Relaxed structures: TiCu2Al

One point defect at a time was put into TiCu2Al: Ti vacancy (site 1 of 3); Ti vacancy (site 2 of 3); Ti vacancy (site 3 of 3). The perfect cell has 48 atoms. Its lattice was held, and the atoms relaxed.

TiCu2Al (P4mm), relaxed in r2SCAN:
{"group": "P4mm", "cell": {"a": 3.054, "c": 17.525}, "sites": [["Al", "1a", 0, 0, 0.5493], ["Al", "1b", 0.5, 0.5, 0.454], ["Al", "1b", 0.5, 0.5, 0.7757], ["Cu", "1a", 0, 0, 0.0351], ["Cu", "1a", 0, 0, 0.3833], ["Cu", "1a", 0, 0, 0.6974], ["Cu", "1b", 0.5, 0.5, 0.3068], ["Cu", "1b", 0.5, 0.5, 0.6201], ["Cu", "1b", 0.5, 0.5, 0.9619], ["Ti", "1a", 0, 0, 0.2192], ["Ti", "1a", 0, 0, 0.8771], ["Ti", "1b", 0.5, 0.5, 0.12]]}

TiCu2Al (P4mm), relaxed in PBEsol:
{"group": "P4mm", "cell": {"a": 3.046, "c": 17.425}, "sites": [["Al", "1a", 0, 0, 0.55], ["Al", "1b", 0.5, 0.5, 0.4524], ["Al", "1b", 0.5, 0.5, 0.7771], ["Cu", "1a", 0, 0, 0.0358], ["Cu", "1a", 0, 0, 0.3813], ["Cu", "1a", 0, 0, 0.6985], ["Cu", "1b", 0.5, 0.5, 0.3048], ["Cu", "1b", 0.5, 0.5, 0.6212], ["Cu", "1b", 0.5, 0.5, 0.9624], ["Ti", "1a", 0, 0, 0.2182], ["Ti", "1a", 0, 0, 0.8782], ["Ti", "1b", 0.5, 0.5, 0.1199]]}

TiCu2Al (P4mm), relaxed in r2SCAN+D3(BJ):
{"group": "P4mm", "cell": {"a": 3.033, "c": 17.392}, "sites": [["Al", "1a", 0, 0, 0.549], ["Al", "1b", 0.5, 0.5, 0.4542], ["Al", "1b", 0.5, 0.5, 0.7757], ["Cu", "1a", 0, 0, 0.0352], ["Cu", "1a", 0, 0, 0.3834], ["Cu", "1a", 0, 0, 0.6975], ["Cu", "1b", 0.5, 0.5, 0.3067], ["Cu", "1b", 0.5, 0.5, 0.62], ["Cu", "1b", 0.5, 0.5, 0.9619], ["Ti", "1a", 0, 0, 0.2193], ["Ti", "1a", 0, 0, 0.877], ["Ti", "1b", 0.5, 0.5, 0.1201]]}

A neutral Ti vacancy (site 1 of 3) in TiCu2Al (P4mm), 48-atom cell, relaxed in r2SCAN:
{"group": "I4mm", "cell": {"a": 6.109, "c": 35.05}, "sites": [["Al", "2a", 0, 0, 0.225], ["Al", "2a", 0, 0, 0.7231], ["Al", "4b", 0, 0.5, 0.2238], ["Al", "8c", 0.2462, 0.2462, 0.1096], ["Al", "8c", 0.2474, 0.2474, 0.7728], ["Cu", "2a", 0, 0, 0.1501], ["Cu", "2a", 0, 0, 0.3076], ["Cu", "2a", 0, 0, 0.4872], ["Cu", "2a", 0, 0, 0.6484], ["Cu", "2a", 0, 0, 0.8096], ["Cu", "2a", 0, 0, 0.9812], ["Cu", "4b", 0, 0.5, 0.1478], ["Cu", "4b", 0, 0.5, 0.3088], ["Cu", "4b", 0, 0.5, 0.4849], ["Cu", "8c", 0.2272, 0.2272, 0.0225], ["Cu", "8c", 0.2491, 0.2491, 0.1882], ["Cu", "8c", 0.2493, 0.2493, 0.3471], ["Ti", "2a", 0, 0, 0.3911], ["Ti", "2a", 0, 0, 0.5611], ["Ti", "2a", 0, 0, 0.8919], ["Ti", "4b", 0, 0.5, 0.0602], ["Ti", "4b", 0, 0.5, 0.3918], ["Ti", "8c", 0.2481, 0.2481, 0.4418]]}

A neutral Ti vacancy (site 1 of 3) in TiCu2Al (P4mm), 48-atom cell, relaxed in PBEsol:
{"group": "I4mm", "cell": {"a": 6.091, "c": 34.85}, "sites": [["Al", "2a", 0, 0, 0.2244], ["Al", "2a", 0, 0, 0.7228], ["Al", "4b", 0, 0.5, 0.2233], ["Al", "8c", 0.2451, 0.2451, 0.1086], ["Al", "8c", 0.2478, 0.2478, 0.7736], ["Cu", "2a", 0, 0, 0.1496], ["Cu", "2a", 0, 0, 0.3089], ["Cu", "2a", 0, 0, 0.4868], ["Cu", "2a", 0, 0, 0.6475], ["Cu", "2a", 0, 0, 0.8105], ["Cu", "2a", 0, 0, 0.9806], ["Cu", "4b", 0, 0.5, 0.1471], ["Cu", "4b", 0, 0.5, 0.3099], ["Cu", "4b", 0, 0.5, 0.4846], ["Cu", "8c", 0.2263, 0.2263, 0.0225], ["Cu", "8c", 0.2495, 0.2495, 0.3482], ["Cu", "8c", 0.2499, 0.2499, 0.1874], ["Ti", "2a", 0, 0, 0.3916], ["Ti", "2a", 0, 0, 0.5605], ["Ti", "2a", 0, 0, 0.8925], ["Ti", "4b", 0, 0.5, 0.0598], ["Ti", "4b", 0, 0.5, 0.3924], ["Ti", "8c", 0.2478, 0.2478, 0.442]]}

A neutral Ti vacancy (site 1 of 3) in TiCu2Al (P4mm), 48-atom cell, relaxed in r2SCAN+D3(BJ):
{"group": "I4mm", "cell": {"a": 6.066, "c": 34.784}, "sites": [["Al", "2a", 0, 0, 0.225], ["Al", "2a", 0, 0, 0.7234], ["Al", "4b", 0, 0.5, 0.2239], ["Al", "8c", 0.2453, 0.2453, 0.1095], ["Al", "8c", 0.2478, 0.2478, 0.7727], ["Cu", "2a", 0, 0, 0.1501], ["Cu", "2a", 0, 0, 0.3078], ["Cu", "2a", 0, 0, 0.4873], ["Cu", "2a", 0, 0, 0.6482], ["Cu", "2a", 0, 0, 0.8093], ["Cu", "2a", 0, 0, 0.981], ["Cu", "4b", 0, 0.5, 0.1478], ["Cu", "4b", 0, 0.5, 0.3087], ["Cu", "4b", 0, 0.5, 0.4849], ["Cu", "8c", 0.2263, 0.2263, 0.0227], ["Cu", "8c", 0.2496, 0.2496, 0.1882], ["Cu", "8c", 0.2496, 0.2496, 0.3472], ["Ti", "2a", 0, 0, 0.391], ["Ti", "2a", 0, 0, 0.5612], ["Ti", "2a", 0, 0, 0.8919], ["Ti", "4b", 0, 0.5, 0.0603], ["Ti", "4b", 0, 0.5, 0.3918], ["Ti", "8c", 0.2479, 0.2479, 0.4418]]}

A neutral Ti vacancy (site 2 of 3) in TiCu2Al (P4mm), 48-atom cell, relaxed in r2SCAN:
{"group": "I4mm", "cell": {"a": 6.109, "c": 35.05}, "sites": [["Al", "2a", 0, 0, 0.2275], ["Al", "2a", 0, 0, 0.7238], ["Al", "4b", 0, 0.5, 0.226], ["Al", "8c", 0.2427, 0.2427, 0.775], ["Al", "8c", 0.2496, 0.2496, 0.1117], ["Cu", "2a", 0, 0, 0.1509], ["Cu", "2a", 0, 0, 0.3044], ["Cu", "2a", 0, 0, 0.4828], ["Cu", "2a", 0, 0, 0.6509], ["Cu", "2a", 0, 0, 0.8142], ["Cu", "2a", 0, 0, 0.9794], ["Cu", "4b", 0, 0.5, 0.1512], ["Cu", "4b", 0, 0.5, 0.3102], ["Cu", "4b", 0, 0.5, 0.4804], ["Cu", "8c", 0.225, 0.225, 0.3498], ["Cu", "8c", 0.2464, 0.2464, 0.1898], ["Cu", "8c", 0.2475, 0.2475, 0.0175], ["Ti", "2a", 0, 0, 0.0605], ["Ti", "2a", 0, 0, 0.5609], ["Ti", "2a", 0, 0, 0.8905], ["Ti", "4b", 0, 0.5, 0.0603], ["Ti", "4b", 0, 0.5, 0.3893], ["Ti", "8c", 0.2458, 0.2458, 0.4382]]}

A neutral Ti vacancy (site 2 of 3) in TiCu2Al (P4mm), 48-atom cell, relaxed in PBEsol:
{"group": "I4mm", "cell": {"a": 6.091, "c": 34.85}, "sites": [["Al", "2a", 0, 0, 0.2278], ["Al", "2a", 0, 0, 0.7229], ["Al", "4b", 0, 0.5, 0.2257], ["Al", "8c", 0.2406, 0.2406, 0.7761], ["Al", "8c", 0.25, 0.25, 0.6108], ["Cu", "2a", 0, 0, 0.1498], ["Cu", "2a", 0, 0, 0.3045], ["Cu", "2a", 0, 0, 0.4825], ["Cu", "2a", 0, 0, 0.6505], ["Cu", "2a", 0, 0, 0.8163], ["Cu", "2a", 0, 0, 0.9789], ["Cu", "4b", 0, 0.5, 0.1506], ["Cu", "4b", 0, 0.5, 0.3116], ["Cu", "4b", 0, 0.5, 0.4799], ["Cu", "8c", 0.2215, 0.2215, 0.3512], ["Cu", "8c", 0.2446, 0.2446, 0.1891], ["Cu", "8c", 0.2474, 0.2474, 0.0172], ["Ti", "2a", 0, 0, 0.0597], ["Ti", "2a", 0, 0, 0.5603], ["Ti", "2a", 0, 0, 0.8913], ["Ti", "4b", 0, 0.5, 0.0597], ["Ti", "4b", 0, 0.5, 0.39], ["Ti", "8c", 0.2449, 0.2449, 0.438]]}

A neutral Ti vacancy (site 2 of 3) in TiCu2Al (P4mm), 48-atom cell, relaxed in r2SCAN+D3(BJ):
{"group": "I4mm", "cell": {"a": 6.066, "c": 34.784}, "sites": [["Al", "2a", 0, 0, 0.2276], ["Al", "2a", 0, 0, 0.724], ["Al", "4b", 0, 0.5, 0.2262], ["Al", "8c", 0.2426, 0.2426, 0.775], ["Al", "8c", 0.2497, 0.2497, 0.1116], ["Cu", "2a", 0, 0, 0.1508], ["Cu", "2a", 0, 0, 0.3044], ["Cu", "2a", 0, 0, 0.4827], ["Cu", "2a", 0, 0, 0.6509], ["Cu", "2a", 0, 0, 0.8144], ["Cu", "2a", 0, 0, 0.9792], ["Cu", "4b", 0, 0.5, 0.1511], ["Cu", "4b", 0, 0.5, 0.3103], ["Cu", "4b", 0, 0.5, 0.4803], ["Cu", "8c", 0.2241, 0.2241, 0.35], ["Cu", "8c", 0.2464, 0.2464, 0.1899], ["Cu", "8c", 0.2474, 0.2474, 0.0174], ["Ti", "2a", 0, 0, 0.0605], ["Ti", "2a", 0, 0, 0.5609], ["Ti", "2a", 0, 0, 0.8904], ["Ti", "4b", 0, 0.5, 0.0603], ["Ti", "4b", 0, 0.5, 0.3894], ["Ti", "8c", 0.2452, 0.2452, 0.438]]}

A neutral Ti vacancy (site 3 of 3) in TiCu2Al (P4mm), 48-atom cell, relaxed in r2SCAN:
{"group": "I4mm", "cell": {"a": 6.109, "c": 35.05}, "sites": [["Al", "2a", 0, 0, 0.0228], ["Al", "2a", 0, 0, 0.3631], ["Al", "2a", 0, 0, 0.5249], ["Al", "2a", 0, 0, 0.8596], ["Al", "4b", 0, 0.5, 0.024], ["Al", "4b", 0, 0.5, 0.3615], ["Al", "8c", 0.247, 0.247, 0.4756], ["Cu", "2a", 0, 0, 0.0997], ["Cu", "2a", 0, 0, 0.2642], ["Cu", "2a", 0, 0, 0.4382], ["Cu", "2a", 0, 0, 0.5968], ["Cu", "2a", 0, 0, 0.773], ["Cu", "2a", 0, 0, 0.9415], ["Cu", "4b", 0, 0.5, 0.0983], ["Cu", "4b", 0, 0.5, 0.267], ["Cu", "4b", 0, 0.5, 0.4397], ["Cu", "8c", 0.223, 0.223, 0.7294], ["Cu", "8c", 0.2441, 0.2441, 0.9007], ["Cu", "8c", 0.2457, 0.2457, 0.0596], ["Ti", "2a", 0, 0, 0.1904], ["Ti", "4b", 0, 0.5, 0.1909], ["Ti", "8c", 0.2436, 0.2436, 0.3104], ["Ti", "8c", 0.2445, 0.2445, 0.6425]]}

A neutral Ti vacancy (site 3 of 3) in TiCu2Al (P4mm), 48-atom cell, relaxed in PBEsol:
{"group": "I4mm", "cell": {"a": 6.091, "c": 34.85}, "sites": [["Al", "2a", 0, 0, 0.0229], ["Al", "2a", 0, 0, 0.3626], ["Al", "2a", 0, 0, 0.5263], ["Al", "2a", 0, 0, 0.858], ["Al", "4b", 0, 0.5, 0.0249], ["Al", "4b", 0, 0.5, 0.3606], ["Al", "8c", 0.245, 0.245, 0.4751], ["Cu", "2a", 0, 0, 0.1013], ["Cu", "2a", 0, 0, 0.2638], ["Cu", "2a", 0, 0, 0.4366], ["Cu", "2a", 0, 0, 0.5977], ["Cu", "2a", 0, 0, 0.7731], ["Cu", "2a", 0, 0, 0.9419], ["Cu", "4b", 0, 0.5, 0.0995], ["Cu", "4b", 0, 0.5, 0.2668], ["Cu", "4b", 0, 0.5, 0.4389], ["Cu", "8c", 0.2227, 0.2227, 0.729], ["Cu", "8c", 0.2412, 0.2412, 0.9], ["Cu", "8c", 0.2438, 0.2438, 0.0608], ["Ti", "2a", 0, 0, 0.1903], ["Ti", "4b", 0, 0.5, 0.191], ["Ti", "8c", 0.2422, 0.2422, 0.3097], ["Ti", "8c", 0.2441, 0.2441, 0.6432]]}

A neutral Ti vacancy (site 3 of 3) in TiCu2Al (P4mm), 48-atom cell, relaxed in r2SCAN+D3(BJ):
{"group": "I4mm", "cell": {"a": 6.066, "c": 34.784}, "sites": [["Al", "2a", 0, 0, 0.0229], ["Al", "2a", 0, 0, 0.3631], ["Al", "2a", 0, 0, 0.5247], ["Al", "2a", 0, 0, 0.8595], ["Al", "4b", 0, 0.5, 0.0239], ["Al", "4b", 0, 0.5, 0.3614], ["Al", "8c", 0.2474, 0.2474, 0.4757], ["Cu", "2a", 0, 0, 0.0998], ["Cu", "2a", 0, 0, 0.264], ["Cu", "2a", 0, 0, 0.4384], ["Cu", "2a", 0, 0, 0.5968], ["Cu", "2a", 0, 0, 0.7731], ["Cu", "2a", 0, 0, 0.9414], ["Cu", "4b", 0, 0.5, 0.0984], ["Cu", "4b", 0, 0.5, 0.267], ["Cu", "4b", 0, 0.5, 0.4398], ["Cu", "8c", 0.2223, 0.2223, 0.7292], ["Cu", "8c", 0.2442, 0.2442, 0.9007], ["Cu", "8c", 0.246, 0.246, 0.0596], ["Ti", "2a", 0, 0, 0.1903], ["Ti", "4b", 0, 0.5, 0.1909], ["Ti", "8c", 0.2433, 0.2433, 0.3104], ["Ti", "8c", 0.244, 0.244, 0.6426]]}
